Relaxed structures: InS

The crystal structure of InS was changed from Pnnm to R-3m or I4/mmm. The composition was held, and the atoms and the lattice relaxed within each structure's symmetry.

InS (Pnnm), relaxed in rev-vdW-DF2 (VASP) (doubtful: two programs disagree under rev-vdW-DF2):
{"group": "Pnnm", "cell": {"a": 4.392, "b": 10.832, "c": 3.988}, "sites": [["In", "4g", 0.1169, 0.1202, 0], ["S", "4g", 0.0096, 0.6509, 0]]}

InS (Pnnm), relaxed in vdW-DF3-opt2 (Quantum ESPRESSO):
{"group": "Pnnm", "cell": {"a": 4.378, "b": 10.809, "c": 3.982}, "sites": [["In", "4g", 0.1166, 0.1202, 0], ["S", "4g", 0.0091, 0.6507, 0]]}

InS (R-3m), relaxed in r2SCAN+D3(BJ) (VASP):
{"group": "R-3m", "cell": {"a": 3.876, "c": 24.438}, "sites": [["In", "6c", 0, 0, 0.0571], ["S", "6c", 0, 0, 0.2286]]}

InS (R-3m), relaxed in vdW-DF3-opt2 (Quantum ESPRESSO):
{"group": "R-3m", "cell": {"a": 3.892, "c": 24.27}, "sites": [["In", "6c", 0, 0, 0.0577], ["S", "6c", 0, 0, 0.2268]]}

InS (R-3m), relaxed in r2SCAN+D4 (VASP):
{"group": "R-3m", "cell": {"a": 3.88, "c": 24.555}, "sites": [["In", "6c", 0, 0, 0.0569], ["S", "6c", 0, 0, 0.2291]]}

InS (I4/mmm), relaxed in r2SCAN+D3(BJ) (VASP):
{"group": "I4/mmm", "cell": {"a": 3.96, "c": 11.216}, "sites": [["In", "4e", 0, 0, 0.1239], ["S", "4e", 0, 0, 0.3486]]}

InS (I4/mmm), relaxed in rev-vdW-DF2 (VASP):
{"group": "I4/mmm", "cell": {"a": 3.999, "c": 11.229}, "sites": [["In", "4e", 0, 0, 0.1245], ["S", "4e", 0, 0, 0.3506]]}

InS (I4/mmm), relaxed in vdW-DF3-opt2 (Quantum ESPRESSO):
{"group": "I4/mmm", "cell": {"a": 3.993, "c": 11.2}, "sites": [["In", "4e", 0, 0, 0.1245], ["S", "4e", 0, 0, 0.3507]]}
